Relaxed structures: MnNi5

Biaxial strain was applied to MnNi5 in the (0001) plane. Positive strain is tensile. The atoms and the rest of the lattice relaxed, so that the only stress is the imposed one.

MnNi5 (P-62m), spin-polarized, relaxed in HSE12s (our DFT code) (doubtful):
{"group": "P-62m", "cell": {"a": 4.56, "c": 4.324}, "sites": [["Mn", "1a", 0, 0, 0], ["Ni", "2c", "1/3", "2/3", 0], ["Ni", "3g", 0, 0.3441, 0.5]]}

MnNi5 (P-62m), -0.75% biaxial strain in the (0001) plane, spin-polarized, relaxed in PBEsol (VASP):
{"group": "P-62m", "cell": {"a": 4.252, "c": 4.043}, "sites": [["Mn", "1a", 0, 0, 0], ["Ni", "2c", "1/3", "2/3", 0], ["Ni", "3g", 0, 0.3403, 0.5]]}

MnNi5 (P-62m), -0.75% biaxial strain in the (0001) plane, spin-polarized, relaxed in r2SCAN (our DFT code):
{"group": "P-62m", "cell": {"a": 4.308, "c": 4.058}, "sites": [["Mn", "1a", 0, 0, 0], ["Ni", "2c", "1/3", "2/3", 0], ["Ni", "3g", 0, 0.3458, 0.5]]}

MnNi5 (P-62m), -0.75% biaxial strain in the (0001) plane, spin-polarized, relaxed in HSE06 (our DFT code) (doubtful):
{"group": "P-62m", "cell": {"a": 4.419, "c": 4.097}, "sites": [["Mn", "1a", 0, 0, 0], ["Ni", "2c", "1/3", "2/3", 0], ["Ni", "3g", 0, 0.339, 0.5]]}

MnNi5 (P-62m), -0.75% biaxial strain in the (0001) plane, spin-polarized, relaxed in HSE12s (our DFT code) (doubtful):
{"group": "P-62m", "cell": {"a": 4.525, "c": 4.329}, "sites": [["Mn", "1a", 0, 0, 0], ["Ni", "2c", "1/3", "2/3", 0], ["Ni", "3g", 0, 0.3435, 0.5]]}

MnNi5 (P-62m), -1.5% biaxial strain in the (0001) plane, spin-polarized, relaxed in PBEsol (VASP):
{"group": "P-62m", "cell": {"a": 4.22, "c": 4.061}, "sites": [["Mn", "1a", 0, 0, 0], ["Ni", "2c", "1/3", "2/3", 0], ["Ni", "3g", 0, 0.3396, 0.5]]}

MnNi5 (P-62m), -1.5% biaxial strain in the (0001) plane, spin-polarized, relaxed in r2SCAN (our DFT code) (doubtful):
{"group": "P-62m", "cell": {"a": 4.275, "c": 4.076}, "sites": [["Mn", "1a", 0, 0, 0], ["Ni", "2c", "1/3", "2/3", 0], ["Ni", "3g", 0, 0.3449, 0.5]]}

MnNi5 (P-62m), -1.5% biaxial strain in the (0001) plane, spin-polarized, relaxed in HSE06 (our DFT code) (doubtful):
{"group": "P-62m", "cell": {"a": 4.385, "c": 4.111}, "sites": [["Mn", "1a", 0, 0, 0], ["Ni", "2c", "1/3", "2/3", 0], ["Ni", "3g", 0, 0.3387, 0.5]]}

MnNi5 (P-62m), -1.5% biaxial strain in the (0001) plane, spin-polarized, relaxed in HSE12s (our DFT code) (doubtful):
{"group": "P-62m", "cell": {"a": 4.491, "c": 4.334}, "sites": [["Mn", "1a", 0, 0, 0], ["Ni", "2c", "1/3", "2/3", 0], ["Ni", "3g", 0, 0.3427, 0.5]]}

MnNi5 (P-62m), -2.25% biaxial strain in the (0001) plane, spin-polarized, relaxed in PBEsol (VASP):
{"group": "P-62m", "cell": {"a": 4.187, "c": 4.079}, "sites": [["Mn", "1a", 0, 0, 0], ["Ni", "2c", "1/3", "2/3", 0], ["Ni", "3g", 0, 0.3389, 0.5]]}

MnNi5 (P-62m), -2.25% biaxial strain in the (0001) plane, spin-polarized, relaxed in r2SCAN (our DFT code) (doubtful):
{"group": "P-62m", "cell": {"a": 4.243, "c": 4.094}, "sites": [["Mn", "1a", 0, 0, 0], ["Ni", "2c", "1/3", "2/3", 0], ["Ni", "3g", 0, 0.3441, 0.5]]}

MnNi5 (P-62m), -2.25% biaxial strain in the (0001) plane, spin-polarized, relaxed in HSE06 (our DFT code) (doubtful):
{"group": "P-62m", "cell": {"a": 4.352, "c": 4.126}, "sites": [["Mn", "1a", 0, 0, 0], ["Ni", "2c", "1/3", "2/3", 0], ["Ni", "3g", 0, 0.3382, 0.5]]}

MnNi5 (P-62m), -2.25% biaxial strain in the (0001) plane, spin-polarized, relaxed in HSE12s (our DFT code) (doubtful):
{"group": "P-62m", "cell": {"a": 4.457, "c": 4.331}, "sites": [["Mn", "1a", 0, 0, 0], ["Ni", "2c", "1/3", "2/3", 0], ["Ni", "3g", 0, 0.3419, 0.5]]}

MnNi5 (P-62m), -2.25% biaxial strain in the (0001) plane, other dimensions held, spin-polarized, relaxed in PBEsol (VASP):
{"group": "P-62m", "cell": {"a": 4.187, "c": 4.024}, "sites": [["Mn", "1a", 0, 0, 0], ["Ni", "2c", "1/3", "2/3", 0], ["Ni", "3g", 0, 0.3388, 0.5]]}

MnNi5 (P-62m), -2.25% biaxial strain in the (0001) plane, other dimensions held, spin-polarized, relaxed in r2SCAN (our DFT code) (doubtful):
{"group": "P-62m", "cell": {"a": 4.243, "c": 4.039}, "sites": [["Mn", "1a", 0, 0, 0], ["Ni", "2c", "1/3", "2/3", 0], ["Ni", "3g", 0, 0.3441, 0.5]]}

MnNi5 (P-62m), -2.25% biaxial strain in the (0001) plane, other dimensions held, spin-polarized, relaxed in HSE06 (our DFT code) (doubtful):
{"group": "P-62m", "cell": {"a": 4.352, "c": 4.082}, "sites": [["Mn", "1a", 0, 0, 0], ["Ni", "2c", "1/3", "2/3", 0], ["Ni", "3g", 0, 0.3386, 0.5]]}

MnNi5 (P-62m), -2.25% biaxial strain in the (0001) plane, other dimensions held, spin-polarized, relaxed in HSE12s (our DFT code) (doubtful):
{"group": "P-62m", "cell": {"a": 4.457, "c": 4.322}, "sites": [["Mn", "1a", 0, 0, 0], ["Ni", "2c", "1/3", "2/3", 0], ["Ni", "3g", 0, 0.3311, 0.5]]}
